Ag2InH5 (Cmcm)

Ag2InH5 was modelled from Ag2InF5 (Cmcm) by replacing F by H.

PBEsol: plane-wave DFT (GPAW), gave the structure

Computing times, on virtual CPUs of a shared Intel Xeon server
Method | k-points | One run
PBEsol (GPAW) | 8×8×3 | 2.4 min on 4 CPUs
r2SCAN (VASP) | 8×8×3 | not given
HSE06 (VASP) | 5×5×2 | not given
One run is the wall time to compute the 16-atom cell from scratch, at fixed geometry with those k-points, plus any analysis of its bands, orbitals and charges, which differs between methods.

An atom moved by 0.9 Å as the cell relaxed, so its bonds may not be those that it was built with. The cell's proportions changed by 43% as it relaxed. A machine-learned potential finds that this structure, once disturbed, distorts and gains at least 74 meV per atom. The density of states is a broadened average over interpolated bands, and can be 20% or more from the value at the Fermi level itself.

The crystal is orthorhombic (Cmcm). Its primitive cell in POSCAR format:
Ag2InH5
1.0
0 1.624 -4.9971
0 1.624 4.9971
11.3264 0 0
H Ag In
10 4 2
Direct
0.6071 0.3929 0.25
0.3929 0.6071 0.75
0.9456 0.0544 0.6041
0.0544 0.9456 0.3959
0.0544 0.9456 0.1041
0.9456 0.0544 0.8959
0.6649 0.3351 0.6252
0.3351 0.6649 0.3748
0.3351 0.6649 0.1252
0.6649 0.3351 0.8748
0.871 0.129 0.0461
0.129 0.871 0.9539
0.129 0.871 0.5461
0.871 0.129 0.4539
0.1877 0.8123 0.25
0.8123 0.1877 0.75

Property | PBEsol
Formation energy (eV/atom) | 0.344
Volume per atom (Å³) | 11.49
Density of states within 0.4 eV of E_F (states/eV per atom) | 0.12

It has no band gap in PBEsol. The machine-learned potential SevenNet-0 has no result, as it relaxes the crystal to another structure.

In PBEsol it is unstable against its elements.